Relaxed structures: Co3Ag2Cu

Biaxial strain was applied to Co3Ag2Cu in the (0001) plane. Positive strain is tensile. Indices refer to the conventional cell of the ordered crystal (P3m1). The atoms and the rest of the lattice relaxed, so that the only stress is the imposed one.

Co3Ag2Cu (P3m1), -1.6% biaxial strain in the (0001) plane, spin-polarized, relaxed in PBE (VASP):
{"group": "P3m1", "cell": {"a": 2.63, "c": 26.535}, "sites": [["Ag", "1b", "1/3", "2/3", 0.5484], ["Ag", "1c", "2/3", "1/3", 0.1233], ["Ag", "1c", "2/3", "1/3", 0.3004], ["Ag", "1c", "2/3", "1/3", 0.9471], ["Co", "1b", "1/3", "2/3", 0.0353], ["Co", "1b", "1/3", "2/3", 0.3894], ["Co", "1b", "1/3", "2/3", 0.7088], ["Co", "1c", "2/3", "1/3", 0.4594], ["Co", "1c", "2/3", "1/3", 0.6371], ["Co", "1c", "2/3", "1/3", 0.781], ["Cu", "1b", "1/3", "2/3", 0.2117], ["Cu", "1b", "1/3", "2/3", 0.8582]]}

Co3Ag2Cu (P3m1), -0.8% biaxial strain in the (0001) plane, spin-polarized, relaxed in PBE (VASP):
{"group": "P3m1", "cell": {"a": 2.651, "c": 26.377}, "sites": [["Ag", "1b", "1/3", "2/3", 0.5484], ["Ag", "1c", "2/3", "1/3", 0.1234], ["Ag", "1c", "2/3", "1/3", 0.3003], ["Ag", "1c", "2/3", "1/3", 0.9472], ["Co", "1b", "1/3", "2/3", 0.0353], ["Co", "1b", "1/3", "2/3", 0.3893], ["Co", "1b", "1/3", "2/3", 0.7088], ["Co", "1c", "2/3", "1/3", 0.4593], ["Co", "1c", "2/3", "1/3", 0.6371], ["Co", "1c", "2/3", "1/3", 0.781], ["Cu", "1b", "1/3", "2/3", 0.2117], ["Cu", "1b", "1/3", "2/3", 0.8582]]}

Co3Ag2Cu (P3m1), +0.8% biaxial strain in the (0001) plane, spin-polarized, relaxed in PBE (VASP):
{"group": "P3m1", "cell": {"a": 2.694, "c": 26.05}, "sites": [["Ag", "1b", "1/3", "2/3", 0.5484], ["Ag", "1c", "2/3", "1/3", 0.1236], ["Ag", "1c", "2/3", "1/3", 0.3], ["Ag", "1c", "2/3", "1/3", 0.9472], ["Co", "1b", "1/3", "2/3", 0.0354], ["Co", "1b", "1/3", "2/3", 0.3892], ["Co", "1b", "1/3", "2/3", 0.7089], ["Co", "1c", "2/3", "1/3", 0.4591], ["Co", "1c", "2/3", "1/3", 0.6372], ["Co", "1c", "2/3", "1/3", 0.781], ["Cu", "1b", "1/3", "2/3", 0.2118], ["Cu", "1b", "1/3", "2/3", 0.8582]]}

Co3Ag2Cu (P3m1), +1.6% biaxial strain in the (0001) plane, spin-polarized, relaxed in PBE (VASP):
{"group": "P3m1", "cell": {"a": 2.715, "c": 25.887}, "sites": [["Ag", "1b", "1/3", "2/3", 0.5484], ["Ag", "1c", "2/3", "1/3", 0.1236], ["Ag", "1c", "2/3", "1/3", 0.2999], ["Ag", "1c", "2/3", "1/3", 0.9472], ["Co", "1b", "1/3", "2/3", 0.0354], ["Co", "1b", "1/3", "2/3", 0.3891], ["Co", "1b", "1/3", "2/3", 0.709], ["Co", "1c", "2/3", "1/3", 0.4591], ["Co", "1c", "2/3", "1/3", 0.6373], ["Co", "1c", "2/3", "1/3", 0.781], ["Cu", "1b", "1/3", "2/3", 0.2117], ["Cu", "1b", "1/3", "2/3", 0.8583]]}

Co3Ag2Cu (P3m1), +1.6% biaxial strain in the (0001) plane, other dimensions held, spin-polarized, relaxed in PBE (VASP):
{"group": "P3m1", "cell": {"a": 2.715, "c": 26.215}, "sites": [["Ag", "1b", "1/3", "2/3", 0.5486], ["Ag", "1c", "2/3", "1/3", 0.1235], ["Ag", "1c", "2/3", "1/3", 0.3002], ["Ag", "1c", "2/3", "1/3", 0.947], ["Co", "1b", "1/3", "2/3", 0.0353], ["Co", "1b", "1/3", "2/3", 0.3896], ["Co", "1b", "1/3", "2/3", 0.7089], ["Co", "1c", "2/3", "1/3", 0.4591], ["Co", "1c", "2/3", "1/3", 0.6376], ["Co", "1c", "2/3", "1/3", 0.7807], ["Cu", "1b", "1/3", "2/3", 0.2118], ["Cu", "1b", "1/3", "2/3", 0.8578]]}
